Relaxed structures: PtNi5

Films of PtNi5 with (100) faces were cut to different thicknesses. Each has the bulk's composition, and bare surfaces. Indices refer to the conventional cell of the ordered crystal (C2/m). On the cubic axes of the simpler crystal in which Ni and Pt aren't told apart, (100) is of the type {111}. The in-plane lattice was held at the bulk's, and all atoms relaxed.

PtNi5 (C2/m), spin-polarized, relaxed in PBEsol (Quantum ESPRESSO):
{"group": "C2/m", "cell": {"a": 12.929, "b": 2.567, "c": 4.322, "beta": 108.84}, "sites": [["Ni", "2a", 0, 0, 0], ["Ni", "4i", 0.1699, 0.5, 0.0072], ["Ni", "4i", 0.1711, 0, 0.501], ["Pt", "2d", 0, 0.5, 0.5]]}

The (100) surface of PtNi5 (C2/m), 6.1 Å film, spin-polarized, relaxed in PBEsol (Quantum ESPRESSO):
6
Lattice="2.5674 0 0 0 4.3224 0 0 0 17.1879" pbc="T T F"
Ni 1.284 3.537 6.52
Ni 0 1.43 6.561
Ni 1.284 2.082 8.594
Pt 0 4.244 8.594
Ni 0 2.735 10.626
Ni 1.284 0.628 10.668

The (100) surface of PtNi5 (C2/m), 12.2 Å film, spin-polarized, relaxed in PBEsol (Quantum ESPRESSO):
12
Lattice="2.5674 0 0 0 4.3224 0 0 0 23.3073" pbc="T T F"
Ni 1.284 3.53 6.513
Ni 0 1.43 6.56
Ni 1.284 2.081 8.606
Pt 0 4.24 8.585
Ni 1.284 0.626 10.684
Ni 0 2.759 10.672
Ni 0 1.299 12.624
Ni 1.284 3.488 12.635
Pt 1.284 2.007 14.722
Ni 0 4.166 14.702
Ni 1.284 0.495 16.747
Ni 0 2.717 16.794

The (100) surface of PtNi5 (C2/m), 18.4 Å film, spin-polarized, relaxed in PBEsol (Quantum ESPRESSO):
18
Lattice="2.5674 0 0 0 4.3224 0 0 0 29.4266" pbc="T T F"
Ni 1.284 3.523 6.515
Ni 0 1.424 6.561
Ni 1.284 2.078 8.607
Pt 0 4.236 8.585
Ni 1.284 0.623 10.682
Ni 0 2.756 10.671
Ni 0 1.294 12.618
Ni 1.284 3.486 12.633
Pt 1.284 2.004 14.713
Ni 0 4.165 14.713
Ni 1.284 0.521 16.794
Ni 0 2.713 16.809
Ni 1.284 3.384 18.745
Ni 0 1.252 18.755
Ni 1.284 1.93 20.819
Pt 0 4.094 20.842
Ni 1.284 0.484 22.912
Ni 0 2.583 22.866
